Relaxed structures: CaC2N2S2

In CaC2N2S2, a fraction x of the S atoms was replaced by Se. Every composition used one cell of 14 atoms with 4 of these sites, and the atoms and the lattice relaxed.

CaC2N2S2 (C2/c), relaxed in HSE06:
{"group": "C2/c", "cell": {"a": 9.941, "b": 6.387, "c": 7.827, "beta": 90.31}, "sites": [["C", "8f", 0.1161, 0.3582, 0.6023], ["Ca", "4e", 0, 0.0904, 0.25], ["N", "8f", 0.0579, 0.2112, 0.5507], ["S", "8f", 0.1992, 0.4428, 0.1761]]}

CaC2N2S2 (C2/c), relaxed in r2SCAN+SOC:
{"group": "C2/c", "cell": {"a": 9.758, "b": 6.402, "c": 7.762, "beta": 90.33}, "sites": [["C", "8f", 0.1162, 0.3599, 0.8979], ["Ca", "4e", 0, 0.0883, 0.25], ["N", "8f", 0.0566, 0.2127, 0.95], ["S", "8f", 0.2006, 0.4425, 0.3234]]}

Ca2C4N4SeS3 (P1), unstable to distortion according to a learned potential, relaxed in PBEsol:
14
Lattice="4.8984 -3.1812 -0.0063 4.9003 3.1842 0.0273 -0.0951 0.0407 7.6807" pbc="T T T"
N 4.361 1.816 0.375
C 3.759 0.871 0.774
S 2.908 -0.385 1.345
Ca 4.843 -2.615 1.881
Se 6.905 -0.475 2.548
C 5.995 0.933 3.116
N 5.402 1.886 3.494
N 4.267 -1.789 4.198
C 3.681 -0.849 4.63
S 2.858 0.407 5.239
Ca 4.815 2.684 5.779
S 6.804 0.444 6.361
C 5.964 -0.834 6.895
N 5.362 -1.786 7.276

Ca2C4N4SeS3 (P1), unstable to distortion according to a learned potential, relaxed in r2SCAN:
14
Lattice="4.9508 -3.2216 0.0086 4.9511 3.2219 0.045 -0.0708 0.044 7.7862" pbc="T T T"
N 4.413 1.849 0.414
C 3.82 0.907 0.807
S 2.975 -0.353 1.375
Ca 4.9 -2.631 1.928
Se 6.953 -0.428 2.583
C 6.049 0.974 3.17
N 5.466 1.922 3.552
N 4.331 -1.823 4.293
C 3.753 -0.884 4.716
S 2.935 0.376 5.318
Ca 4.887 2.7 5.882
S 6.866 0.399 6.457
C 6.031 -0.876 7
N 5.437 -1.822 7.384

CaC2N2SeS (P-1), unstable to distortion according to a learned potential, relaxed in PBEsol (doubtful: it relaxed to a cell whose proportions differ from the given one's by over 8%):
{"group": "P-1", "cell": {"a": 5.912, "b": 5.912, "c": 7.708, "alpha": 90.92, "beta": 90.34, "gamma": 114.27}, "sites": [["C", "2i", 0.2383, 0.4696, 0.4011], ["C", "2i", 0.4759, 0.2473, 0.1027], ["Ca", "2i", 0.0836, 0.088, 0.7535], ["N", "2i", 0.1505, 0.2643, 0.4533], ["N", "2i", 0.2667, 0.1591, 0.0513], ["S", "2i", 0.2406, 0.6398, 0.8243], ["Se", "2i", 0.3641, 0.7762, 0.3227]]}

CaC2N2SeS (P-1), unstable to distortion according to a learned potential, relaxed in r2SCAN (doubtful: it relaxed to a cell whose proportions differ from the given one's by over 8%):
{"group": "P-1", "cell": {"a": 5.973, "b": 5.979, "c": 7.822, "alpha": 90.75, "beta": 90.58, "gamma": 114.18}, "sites": [["C", "2i", 0.2356, 0.4636, 0.4], ["C", "2i", 0.4697, 0.2446, 0.1033], ["Ca", "2i", 0.0858, 0.0914, 0.7537], ["N", "2i", 0.1484, 0.2622, 0.4512], ["N", "2i", 0.2641, 0.1572, 0.0528], ["S", "2i", 0.2502, 0.6434, 0.8247], ["Se", "2i", 0.3602, 0.7656, 0.3214]]}

CaC2N2SeS (P-1), unstable to distortion according to a learned potential, relaxed in r2SCAN+SOC (doubtful: it relaxed to a cell whose proportions differ from the given one's by over 8%):
{"group": "P-1", "cell": {"a": 5.973, "b": 5.978, "c": 7.824, "alpha": 90.76, "beta": 90.58, "gamma": 114.18}, "sites": [["C", "2i", 0.2356, 0.4637, 0.4], ["C", "2i", 0.4699, 0.2446, 0.1032], ["Ca", "2i", 0.0858, 0.0913, 0.7537], ["N", "2i", 0.1485, 0.2623, 0.4513], ["N", "2i", 0.2642, 0.1571, 0.0528], ["S", "2i", 0.25, 0.6432, 0.8249], ["Se", "2i", 0.3602, 0.7657, 0.3213]]}

Ca2C4N4Se3S (P1), unstable to distortion according to a learned potential, relaxed in PBEsol:
14
Lattice="5.02 -3.2228 0.0043 5.0179 3.2204 0.0328 -0.0834 0.0352 7.7324" pbc="T T T"
N 4.485 1.889 0.418
C 3.873 0.939 0.776
Se 2.94 -0.467 1.324
Ca 5.015 -2.658 1.947
Se 7.051 -0.426 2.519
C 6.128 0.952 3.144
N 5.528 1.889 3.554
N 4.414 -1.873 4.276
C 3.815 -0.923 4.655
Se 2.902 0.489 5.212
Ca 5.001 2.707 5.864
S 6.94 0.39 6.379
C 6.094 -0.867 6.955
N 5.495 -1.811 7.365

Ca2C4N4Se3S (P1), unstable to distortion according to a learned potential, relaxed in r2SCAN:
14
Lattice="5.069 -3.2688 0.0146 5.0649 3.2635 0.046 -0.0666 0.0387 7.8546" pbc="T T T"
N 4.532 1.931 0.44
C 3.933 0.985 0.803
Se 3.006 -0.415 1.367
Ca 5.062 -2.675 1.978
Se 7.091 -0.394 2.582
C 6.175 0.991 3.199
N 5.587 1.93 3.597
N 4.467 -1.915 4.361
C 3.88 -0.97 4.746
Se 2.975 0.436 5.328
Ca 5.061 2.727 5.96
S 6.989 0.358 6.506
C 6.151 -0.905 7.071
N 5.562 -1.85 7.468

CaC2N2Se2 (C2/c), relaxed in HSE06:
{"group": "C2/c", "cell": {"a": 10.411, "b": 6.546, "c": 7.962, "beta": 90.4}, "sites": [["C", "8f", 0.1111, 0.3477, 0.6002], ["Ca", "4e", 0, 0.09, 0.25], ["N", "8f", 0.0547, 0.2042, 0.5521], ["Se", "8f", 0.1998, 0.4381, 0.1743]]}

CaC2N2Se2 (C2/c), relaxed in PBEsol:
{"group": "C2/c", "cell": {"a": 10.103, "b": 6.485, "c": 7.774, "beta": 90.35}, "sites": [["C", "8f", 0.113, 0.3533, 0.9009], ["Ca", "4e", 0, 0.0846, 0.25], ["N", "8f", 0.0533, 0.208, 0.951], ["Se", "8f", 0.2043, 0.4317, 0.3253]]}

CaC2N2Se2 (C2/c), relaxed in r2SCAN+SOC:
{"group": "C2/c", "cell": {"a": 10.188, "b": 6.585, "c": 7.897, "beta": 90.07}, "sites": [["C", "8f", 0.1111, 0.3484, 0.8998], ["Ca", "4e", 0, 0.0877, 0.25], ["N", "8f", 0.0533, 0.2053, 0.9488], ["Se", "8f", 0.201, 0.4396, 0.3245]]}
